Monoclinic GaY2BN4 from first principles

GaY2BN4 was modelled from GaAl2BN4 (Pm; itself made from AlN by substitution) by replacing Al by Y.

Method
The geometry is from PBEsol (Quantum ESPRESSO, 50 Ry cutoff) under symmetry constraints. Single-point runs followed with the hybrid HSE06@PBE (GPAW). Values from the machine-learned potential PET-OMat-S follow a separate relaxation.

Computing times, on virtual CPUs of a shared server
Method | k-points | One run
PBEsol (Quantum ESPRESSO) | 6×9×5 | 2.6 min on 2 CPUs
r2SCAN (VASP) | 6×9×5 | not given
HSE06@PBE (GPAW) | 3×5×3 | not given
PET-OMat-S | n/a | under 1 s on 1 CPU
One run is the wall time to compute the 8-atom cell from scratch, at fixed geometry with those k-points, plus any analysis of its bands, orbitals and charges, which differs between methods.

An atom moved by 1.0 Å as the cell relaxed, so its bonds may not be those that it was built with. A machine-learned potential finds that this structure, once disturbed, distorts and gains at least 128 meV per atom. The HSE06@PBE k-mesh misses a band edge, which was reached by a step of 0.16 eV along the PBEsol bands.

Structure
The crystal is monoclinic (Pm). Its primitive cell in extended XYZ format, in Å:
8
Lattice="4.8809 0 0.1118 0 3.2828 0 0.1123 0 5.8518" pbc="T T T"
B 2.524 1.641 5.218
N 0.167 0 1.959
N 2.599 1.641 0.816
N 3.59 1.641 4.182
N 1.467 0 4.848
Y 2.444 0 2.369
Y 0.086 1.641 0.488
Ga 4.751 0 3.921

Y has 3 N at 2.21 to 2.38 Å; Ga has 4 N at 1.87 to 2.03 Å.

Properties
Method | Band gap (eV) | Formation energy (eV/atom) | Volume per atom (Å³) | Harmonic-mean electron mass (m_e)
PBEsol | 1.72 | −1.084 | 11.72 | 0.988
HSE06@PBE | 2.94 | n/a | n/a | n/a
PET-OMat-S | n/a | −0.997 | 12.26 | n/a

In PBEsol the gap is indirect; the valence edge is mainly N p.

Stability
At 0 K, PET-OMat-S finds it unstable, with imaginary vibration at the zone centre (down to 414i cm⁻¹).